Relaxed structures: Cs3CoH6

One point defect at a time was put into Cs3CoH6: H vacancy; Cs vacancy (6-fold site). The perfect cell has 30 atoms. Its lattice was held, and the atoms relaxed.

Cs3CoH6 (Fm-3m), relaxed in r2SCAN (VASP):
{"group": "Fm-3m", "cell": {"a": 8.93}, "sites": [["Co", "4b", 0, 0, 0.5], ["Cs", "4a", 0, 0, 0], ["Cs", "8c", 0.25, 0.25, 0.25], ["H", "24e", 0, 0, 0.3249]]}

Cs3CoH6 (Fm-3m), relaxed in PBEsol (VASP):
{"group": "Fm-3m", "cell": {"a": 8.781}, "sites": [["Co", "4b", 0, 0, 0.5], ["Cs", "4a", 0, 0, 0], ["Cs", "8c", 0.25, 0.25, 0.25], ["H", "24e", 0, 0, 0.323]]}

Cs3CoH6 (Fm-3m), relaxed in vdW-DF2 (VASP):
{"group": "Fm-3m", "cell": {"a": 9.146}, "sites": [["Co", "4b", 0, 0, 0.5], ["Cs", "4a", 0, 0, 0], ["Cs", "8c", 0.25, 0.25, 0.25], ["H", "24e", 0, 0, 0.3233]]}

A neutral H vacancy in Cs3CoH6 (Fm-3m), 30-atom cell, spin-polarized, relaxed in r2SCAN (VASP):
{"group": "Fmm2", "cell": {"a": 8.93, "b": 26.789, "c": 8.93}, "sites": [["Co", "4a", 0, 0, 0.8206], ["Co", "8c", 0, 0.1671, 0.3343], ["Cs", "4a", 0, 0, 0.305], ["Cs", "8b", 0.25, 0.25, 0.0869], ["Cs", "8c", 0, 0.167, 0.8402], ["Cs", "16e", 0.2367, 0.0845, 0.5819], ["H", "4a", 0, 0, 0.6342], ["H", "8c", 0, 0.0588, 0.8434], ["H", "8c", 0, 0.1086, 0.332], ["H", "8c", 0, 0.1669, 0.5101], ["H", "8c", 0, 0.1675, 0.1601], ["H", "8c", 0, 0.2253, 0.335], ["H", "8d", 0.1765, 0, 0.8409], ["H", "16e", 0.1751, 0.1671, 0.3339]]}

A neutral H vacancy in Cs3CoH6 (Fm-3m), 30-atom cell, spin-polarized, relaxed in PBEsol (VASP):
{"group": "Fmm2", "cell": {"a": 8.781, "b": 26.344, "c": 8.781}, "sites": [["Co", "4a", 0, 0, 0.8218], ["Co", "8c", 0, 0.1669, 0.3345], ["Cs", "4a", 0, 0, 0.3111], ["Cs", "8b", 0.25, 0.25, 0.0865], ["Cs", "8c", 0, 0.1669, 0.8394], ["Cs", "16e", 0.2389, 0.0843, 0.5825], ["H", "4a", 0, 0, 0.6398], ["H", "8c", 0, 0.0594, 0.8397], ["H", "8c", 0, 0.1079, 0.3321], ["H", "8c", 0, 0.1668, 0.5121], ["H", "8c", 0, 0.1674, 0.1583], ["H", "8c", 0, 0.2258, 0.335], ["H", "8d", 0.1781, 0, 0.8382], ["H", "16e", 0.1769, 0.167, 0.3338]]}

A neutral H vacancy in Cs3CoH6 (Fm-3m), 30-atom cell, spin-polarized, relaxed in vdW-DF2 (VASP):
{"group": "Fmm2", "cell": {"a": 9.146, "b": 27.437, "c": 9.146}, "sites": [["Co", "4a", 0, 0, 0.8226], ["Co", "8c", 0, 0.167, 0.3339], ["Cs", "4a", 0, 0, 0.304], ["Cs", "8b", 0.25, 0.25, 0.0866], ["Cs", "8c", 0, 0.1669, 0.8397], ["Cs", "16e", 0.2371, 0.0843, 0.581], ["H", "4a", 0, 0, 0.6342], ["H", "8c", 0, 0.0592, 0.8453], ["H", "8c", 0, 0.108, 0.3311], ["H", "8c", 0, 0.1666, 0.5114], ["H", "8c", 0, 0.1678, 0.1583], ["H", "8c", 0, 0.2258, 0.3353], ["H", "8d", 0.1777, 0, 0.8437], ["H", "16e", 0.1766, 0.1671, 0.3334]]}

A neutral Cs vacancy (6-fold site) in Cs3CoH6 (Fm-3m), 30-atom cell, spin-polarized, relaxed in r2SCAN (VASP):
{"group": "I4/mmm", "cell": {"a": 6.314, "c": 26.789}, "sites": [["Co", "2b", 0, 0, 0.5], ["Co", "4e", 0, 0, 0.168], ["Cs", "4d", 0, 0.5, 0.25], ["Cs", "4e", 0, 0, 0.3355], ["Cs", "8g", 0, 0.5, 0.0772], ["H", "4e", 0, 0, 0.1104], ["H", "4e", 0, 0, 0.2268], ["H", "4e", 0, 0, 0.4425], ["H", "8h", 0.1733, 0.1733, 0.5], ["H", "16m", 0.1744, 0.1744, 0.1671]]}

A neutral Cs vacancy (6-fold site) in Cs3CoH6 (Fm-3m), 30-atom cell, spin-polarized, relaxed in PBEsol (VASP):
{"group": "I4/mmm", "cell": {"a": 6.209, "c": 26.344}, "sites": [["Co", "2b", 0, 0, 0.5], ["Co", "4e", 0, 0, 0.1688], ["Cs", "4d", 0, 0.5, 0.25], ["Cs", "4e", 0, 0, 0.3367], ["Cs", "8g", 0, 0.5, 0.0753], ["H", "4e", 0, 0, 0.1106], ["H", "4e", 0, 0, 0.2284], ["H", "4e", 0, 0, 0.4416], ["H", "8h", 0.176, 0.176, 0.5], ["H", "16m", 0.1763, 0.1763, 0.1669]]}

A neutral Cs vacancy (6-fold site) in Cs3CoH6 (Fm-3m), 30-atom cell, spin-polarized, relaxed in vdW-DF2 (VASP):
{"group": "I4/mmm", "cell": {"a": 6.467, "c": 27.437}, "sites": [["Co", "2b", 0, 0, 0.5], ["Co", "4e", 0, 0, 0.1684], ["Cs", "4d", 0, 0.5, 0.25], ["Cs", "4e", 0, 0, 0.3369], ["Cs", "8g", 0, 0.5, 0.0752], ["H", "4e", 0, 0, 0.1106], ["H", "4e", 0, 0, 0.2276], ["H", "4e", 0, 0, 0.4419], ["H", "8h", 0.1749, 0.1749, 0.5], ["H", "16m", 0.1753, 0.1753, 0.1677]]}
